Relaxed structures: SnGe

The amount of Sb in SnGe was varied, by putting it in place of one Ge atom in cells of 36, 16 and 8 atoms. In each cell the atoms and the lattice relaxed.

Sb substituting for Ge in SnGe (P63mc), 5.56% Sb, relaxed in PBE (GPAW):
{"group": "R3m", "cell": {"a": 13.262, "c": 21.551}, "sites": [["Ge", "3a", 0, 0, 0.1313], ["Ge", "3a", 0, 0, 0.4654], ["Ge", "9b", 0.108, 0.554, 0.6322], ["Ge", "9b", 0.1103, 0.5551, 0.2965], ["Ge", "9b", 0.1108, 0.2216, 0.2976], ["Ge", "18c", 0.003, 0.3349, 0.132], ["Sb", "3a", 0, 0, 0.7983], ["Sn", "3a", 0, 0, 0.2571], ["Sn", "3a", 0, 0, 0.5914], ["Sn", "3a", 0, 0, 0.9327], ["Sn", "9b", 0.0966, 0.5483, 0.4215], ["Sn", "9b", 0.1107, 0.2214, 0.4234], ["Sn", "9b", 0.1111, 0.2222, 0.0911], ["Sn", "18c", 0.0002, 0.3328, 0.2574]]}

Sb substituting for Ge in SnGe (P63mc), 12.5% Sb, relaxed in PBE (GPAW):
16
Lattice="-4.4309 0.0012 -7.2861 4.4309 0.0012 -7.2861 4.4309 -7.6521 0.0013" pbc="T T T"
Sn 2.215 -6.385 -11.355
Sn -0.005 -2.542 -11.39
Ge 4.416 -5.082 -10.487
Ge 2.215 -1.312 -10.484
Sn -0.148 -5.016 -7.788
Sn 4.579 -5.016 -7.788
Sn -2.215 -1.439 -7.795
Sn 2.215 -1.276 -7.774
Sb 2.215 -6.367 -6.839
Ge 6.646 -6.412 -6.786
Ge 0.032 -2.524 -6.807
Ge 4.399 -2.524 -6.807
Sn 0.005 -2.544 -4.104
Sn 2.215 -6.382 -3.951
Ge 4.446 -5.083 -3.201
Ge 2.215 -1.294 -3.21

Sb substituting for Ge in SnGe (P63mc), 25% Sb, relaxed in PBE (GPAW):
8
Lattice="4.4541 0 0 -2.2271 3.8574 0 0 0 14.9272" pbc="T T T"
Sb 2.227 1.286 0.573
Sn 2.227 1.286 3.53
Ge 0 2.572 4.341
Sn 0 2.572 7.063
Ge 2.227 1.286 7.912
Sn 2.227 1.286 10.624
Ge 0 2.572 11.47
Sn 0 2.572 14.195
